Trigonal CaZn2Ga from first principles

This crystal was modelled from CaCu2Al (R-3m) by replacing Al by Ga, then replacing Cu by Zn.

Our DFT code relaxed the cell in r2SCAN, with our DFT code's soft PAW datasets, plane waves to 500 eV, Gaussian smearing of 0.1 eV. A copy was also relaxed with the hybrid HSE06 (our DFT code), PBEsol (our DFT code) and the machine-learned potential PET-OMAD-S.

Computing times, on virtual CPUs of a shared AMD EPYC server
Method | k-points | One run
r2SCAN (our DFT code) | 10×10×10 | 34 s on 1 CPU
PBEsol (our DFT code) | 10×10×10 | 27 s on 1 CPU
r2SCAN (our DFT code, second run) | 10×10×10 | 21 s on 1 CPU
TM (VASP) | 10×10×10 | not given
HSE06 (our DFT code) | 8×8×8 | 33 s on 4 CPUs
PET-OMAD-S | n/a | under 1 s on 1 CPU
One run is the wall time to compute the 4-atom cell from scratch, at fixed geometry with those k-points, plus any analysis of its bands, orbitals and charges, which differs between methods.

The Fermi velocity is from interpolated bands, which at times puts it 10 to 20% too low. HSE06 tends to make a metal's bands too wide and its moments too large, so a GGA is often nearer to measurement. The density of states is a broadened average over interpolated bands, and can be 20% or more from the value at the Fermi level itself.

Property | r2SCAN | HSE06 | PBEsol | PET-OMAD-S
Formation energy (eV/atom) | −0.267 | −0.214 | −0.233 | −0.243
Volume per atom (Å³) | 20.64 | 21.54 | 20.12 | 19.97
Bulk modulus (GPa) | 52 | 45 | 50 | 49
Density of states at E_F (states/eV per atom) | 0.40 | 0.37 | 0.44 | n/a
Shear modulus (GPa) | 26 | 24 | 24 | 31
Debye temperature from elasticity (K) | 283 | 270 | 271 | 302
Highest phonon at Γ (cm⁻¹) | n/a | 205 | 211 | 209
Mean Fermi velocity (10⁵ m/s) | 7.4 | 8.0 | 6.9 | n/a

It has no band gap in r2SCAN. It has none in HSE06 either.

At 0 K, PBEsol finds no imaginary vibration at the zone centre.

The crystal is trigonal (R-3m). Its primitive cell in fractional coordinates:
a, b, c = 4.264, 4.264, 5.793 Å; α, β, γ = 90°, 111.59°, 120°
Ga 0 0.5 0.5
Ca 0 0 0
Zn 0.4154 0.2077 0.6231
Zn 0.5846 0.7923 0.3769